Relaxed structures: C

In pure C, every C atom was replaced by Si or Ge. Each began in the structure of C, and the atoms and the lattice relaxed within its symmetry.

Ge (Fd-3m), relaxed in rev-vdW-DF2 (VASP):
{"group": "Fd-3m", "origin": 2, "cell": {"a": 5.725}, "sites": [["Ge", "8b", 0.125, 0.125, 0.625]]}
